Relaxed structures: Bi2O2Te

In Bi2O2Te, every Bi atom was replaced by Al, Sc or In. Each began in the structure of Bi2O2Te, and the atoms and the lattice relaxed within its symmetry.

Al2O2Te (I4/mmm), unstable to distortion according to a learned potential, relaxed in PBE (GPAW):
{"group": "I4/mmm", "cell": {"a": 3.507, "c": 11.607}, "sites": [["Al", "4e", 0, 0, 0.3222], ["O", "4d", 0, 0.5, 0.25], ["Te", "2a", 0, 0, 0]]}

In2O2Te (I4/mmm), unstable to distortion according to a learned potential, relaxed in PBE (GPAW):
{"group": "I4/mmm", "cell": {"a": 3.889, "c": 12.027}, "sites": [["In", "4e", 0, 0, 0.3369], ["O", "4d", 0, 0.5, 0.25], ["Te", "2a", 0, 0, 0]]}

In2O2Te (I4/mmm), held on the lattice of Bi2O2Te, relaxed in PBE (GPAW):
{"group": "I4/mmm", "cell": {"a": 4.014, "c": 12.886}, "sites": [["In", "4e", 0, 0, 0.3288], ["O", "4d", 0, 0.5, 0.25], ["Te", "2a", 0, 0, 0]]}
